Au9HgSn2 (C2)

The starting structure is that of Au5Sn (R32), with 1/10 of the Au replaced by Hg in one ordered arrangement.

Structure relaxed by PBE in a DFT program. Relaxed separately: the machine-learned potential PET-OMat-S and r2SCAN.

Computing times, on virtual CPUs of a shared Intel Xeon (Granite Rapids) server
Method | k-points | One run
PBE | 7×7×3 | 2.8 min on 2 CPUs
r2SCAN | 7×7×3 | 80 s on 4 CPUs
PET-OMat-S | n/a | under 1 s on 1 CPU
One run is the wall time to compute the 12-atom cell from scratch, at fixed geometry with those k-points, plus any analysis of its bands, orbitals and charges, which differs between methods.

The density of states is a broadened average over interpolated bands, and can be 20% or more from the value at the Fermi level itself.

The crystal is monoclinic (C2). Its primitive cell in POSCAR format:
Au9HgSn2
1.0
4.5733 -2.6323 0.0442
4.5733 2.6323 0.0442
-2.9444 0 9.6134
Sn Au Hg
2 9 1
Direct
0.5238 0.0026 0.758
0.9974 0.4762 0.242
0.1716 0.6616 0.7437
0.935 0.7465 0.0059
0.2535 0.065 0.9941
0.5748 0.4252 0
0.3384 0.8284 0.2563
0.6551 0.1609 0.2405
0.4115 0.2615 0.4981
0.7385 0.5885 0.5019
0.8391 0.3449 0.7595
0.0612 0.9388 0.5

Formation energy (eV/atom): PBE gives −0.026, PET-OMat-S gives −0.034, r2SCAN gives 0.009
Volume per atom (Å³): PBE gives 19.35, PET-OMat-S gives 19.41, r2SCAN gives 18.81
Density of states within 0.4 eV of E_F (states/eV per atom): PBE gives 0.30, r2SCAN gives 0.27

It has no band gap in PBE.

At 0 K, PET-OMat-S finds a vibration that is very soft or unstable.